Relaxed structures: Cd3HgSe2Te2

In Cd3HgSe2Te2, one Te atom in 8 (next to 2 Cd and 2 Hg) was replaced by S or Sb. All runs used one cell of 32 atoms, in which the atoms and the lattice relaxed.

Cd3HgSe2Te2 (Cm), relaxed in r2SCAN:
{"group": "Cm", "cell": {"a": 16.599, "b": 4.495, "c": 7.761, "beta": 117.74}, "sites": [["Cd", "2a", 0.0011, 0, 0.6774], ["Cd", "2a", 0.2401, 0.5, 0.088], ["Cd", "2a", 0.2606, 0, 0.575], ["Hg", "2a", 0.4968, 0, 0.1622], ["Se", "2a", 0.0576, 0.5, 0.892], ["Se", "2a", 0.3175, 0.5, 0.4787], ["Te", "2a", 0.0683, 0, 0.4012], ["Te", "2a", 0.3063, 0, 0.9739]]}

Cd3HgSe2Te2 (Cm), relaxed in PBEsol:
{"group": "Cm", "cell": {"a": 16.457, "b": 4.453, "c": 7.694, "beta": 117.84}, "sites": [["Cd", "2a", 0.001, 0, 0.6772], ["Cd", "2a", 0.2403, 0.5, 0.0876], ["Cd", "2a", 0.2603, 0, 0.5749], ["Hg", "2a", 0.4973, 0, 0.1619], ["Se", "2a", 0.0576, 0.5, 0.8925], ["Se", "2a", 0.3173, 0.5, 0.4785], ["Te", "2a", 0.0681, 0, 0.4019], ["Te", "2a", 0.3063, 0, 0.9738]]}

S substituting for Te (next to 2 Cd and 2 Hg) in Cd3HgSe2Te2 (Cm), 1 in 8, relaxed in r2SCAN:
32
Lattice="-3.6264 -4.4624 6.8153 3.6264 -4.4624 -6.8153 12.8893 4.4624 6.8269" pbc="T T T"
Cd 2.457 -4.462 -4.409
Te 6.317 -4.462 -2.453
S 2.049 -4.462 -1.829
Te 10.369 -2.264 -1.801
Hg 0.67 -6.588 -1.194
Hg 0.67 -2.337 -1.194
Cd 4.261 -4.462 -0.522
Se 4.628 -6.641 1.015
Se 4.628 -2.284 1.015
Se 12.95 0 1.147
Se 0.139 -6.715 1.505
Se 0.139 -2.21 1.505
Se 8.345 0 1.495
Se 8.428 -4.462 1.574
Cd -1.115 -4.462 2.211
Cd 7.051 -2.252 2.196
Cd 2.535 -6.687 2.672
Cd 2.535 -2.238 2.672
Cd 10.732 0 2.662
Te 2.763 -4.462 4.366
Te 11.052 -2.198 4.39
Te 11.052 2.198 4.39
Te -1.518 -4.462 5.012
Te 6.742 -2.198 5.015
Hg 5.247 -4.462 5.638
Hg 5.139 0 5.719
Cd 0.895 -4.462 6.468
Cd 9.166 -2.247 6.484
Cd 9.166 2.247 6.484
Se 9.329 0 7.909
Cd 3.425 -2.211 9.011
Cd 7.225 0 9.55

S substituting for Te (next to 2 Cd and 2 Hg) in Cd3HgSe2Te2 (Cm), 1 in 8, relaxed in PBEsol:
32
Lattice="-3.5882 -4.4205 6.758 3.5882 -4.4205 -6.758 12.7633 4.4205 6.7747" pbc="T T T"
Cd 2.425 -4.421 -4.371
Te 6.259 -4.421 -2.431
S 2.023 -4.421 -1.815
Te 10.268 -2.241 -1.791
Hg 0.668 -6.521 -1.172
Hg 0.668 -2.32 -1.172
Cd 4.219 -4.421 -0.525
Se 4.58 -6.577 1.003
Se 4.58 -2.264 1.003
Se 12.817 0 1.141
Se 0.138 -6.654 1.491
Se 0.138 -2.187 1.491
Se 8.259 0 1.484
Se 8.35 -4.421 1.559
Cd -1.104 -4.421 2.196
Cd 6.979 -2.234 2.177
Cd 10.623 0 2.65
Cd 2.512 -6.625 2.654
Cd 2.512 -2.216 2.654
Te 2.737 -4.421 4.33
Te 10.945 -2.177 4.359
Te 10.945 2.177 4.359
Te -1.504 -4.421 4.968
Te 6.679 -2.18 4.967
Hg 5.196 -4.421 5.608
Hg 5.099 0 5.677
Cd 0.885 -4.421 6.41
Cd 9.075 -2.226 6.429
Cd 9.075 2.226 6.429
Se 9.238 0 7.846
Cd 3.391 -2.186 8.935
Cd 7.159 0 9.481

Sb substituting for Te (next to 2 Cd and 2 Hg) in Cd3HgSe2Te2 (Cm), 1 in 8, relaxed in r2SCAN:
32
Lattice="-3.668 -4.4309 6.8882 3.668 -4.4309 -6.8882 13.0584 4.4309 6.9111" pbc="T T T"
Cd 2.49 -4.431 -4.664
Te 6.432 -4.431 -2.43
Sb 2.265 -4.431 -1.878
Te 10.496 -2.202 -1.823
Cd 4.531 -4.431 -0.29
Se 4.748 -6.672 1.142
Se 4.748 -2.19 1.142
Se 13.082 0 1.124
Se 0.165 -6.641 1.488
Se 8.533 -4.431 1.508
Se 0.165 -2.22 1.488
Se 8.537 0 1.524
Cd -1.13 -4.431 2.282
Cd 7.209 -2.213 2.25
Cd 2.557 -6.664 2.701
Cd 2.557 -2.197 2.701
Cd 10.929 0 2.733
Te 2.741 -4.431 4.426
Te 11.122 -2.229 4.453
Te 11.122 2.229 4.452
Te -1.627 -4.431 5.091
Te 6.828 -2.229 5.065
Hg 5.211 -4.431 5.713
Hg 13.632 -2.026 5.679
Hg 5.254 0 5.682
Hg 13.632 2.026 5.679
Cd 0.831 -4.431 6.516
Cd 9.234 -2.208 6.557
Cd 9.234 2.208 6.557
Se 9.453 0 8.032
Cd 3.541 -2.218 9.138
Cd 7.265 0 9.581

Sb substituting for Te (next to 2 Cd and 2 Hg) in Cd3HgSe2Te2 (Cm), 1 in 8, relaxed in PBEsol:
32
Lattice="-3.6295 -4.3863 6.832 3.6295 -4.3863 -6.832 12.9261 4.3863 6.8572" pbc="T T T"
Cd 2.46 -4.386 -4.623
Te 6.363 -4.386 -2.407
Sb 2.238 -4.386 -1.867
Te 10.389 -2.181 -1.815
Cd 4.481 -4.386 -0.292
Se 4.697 -6.605 1.131
Se 4.697 -2.167 1.131
Se 12.951 0 1.11
Se 0.166 -6.577 1.475
Se 8.447 -4.386 1.495
Se 0.166 -2.196 1.475
Se 8.455 0 1.509
Cd 7.133 -2.188 2.233
Cd -1.118 -4.386 2.263
Cd 2.534 -6.597 2.686
Cd 2.534 -2.175 2.686
Cd 10.824 0 2.713
Te 2.714 -4.386 4.392
Te 11.011 -2.207 4.416
Te 11.011 2.207 4.416
Te -1.608 -4.386 5.041
Te 6.76 -2.205 5.017
Hg 5.163 -4.386 5.677
Hg 13.491 -2.021 5.656
Hg 5.201 0 5.652
Hg 13.491 2.021 5.656
Cd 0.82 -4.386 6.458
Cd 9.137 -2.185 6.496
Cd 9.137 2.185 6.496
Se 9.359 0 7.964
Cd 3.503 -2.198 9.065
Cd 7.196 0 9.506
